Relaxed structures: MgSe

Films of MgSe with (001) faces were cut to different thicknesses. Each has the bulk's composition, and bare surfaces. The in-plane lattice was held at the bulk's, and all atoms relaxed.

The (001) surface of MgSe (Fm-3m), 16.3 Å film, relaxed in r2SCAN (VASP):
12
Lattice="3.8635 0 0 0 3.8635 0 0 0 26.6187" pbc="T T F"
Se 0 0 6.382
Mg 1.932 1.932 6.632
Mg 0 0 9.125
Se 1.932 1.932 9.245
Se 0 0 11.922
Mg 1.932 1.932 11.981
Mg 0 0 14.637
Se 1.932 1.932 14.696
Se 0 0 17.374
Mg 1.932 1.932 17.494
Mg 0 0 19.986
Se 1.932 1.932 20.237

The (001) surface of MgSe (Fm-3m), 16.3 Å film, relaxed in PBEsol (VASP):
12
Lattice="3.852 0 0 0 3.852 0 0 0 26.6187" pbc="T T F"
Se 0 0 6.394
Mg 1.926 1.926 6.656
Mg 0 0 9.128
Se 1.926 1.926 9.268
Se 0 0 11.919
Mg 1.926 1.926 11.995
Mg 0 0 14.623
Se 1.926 1.926 14.7
Se 0 0 17.351
Mg 1.926 1.926 17.491
Mg 0 0 19.962
Se 1.926 1.926 20.224
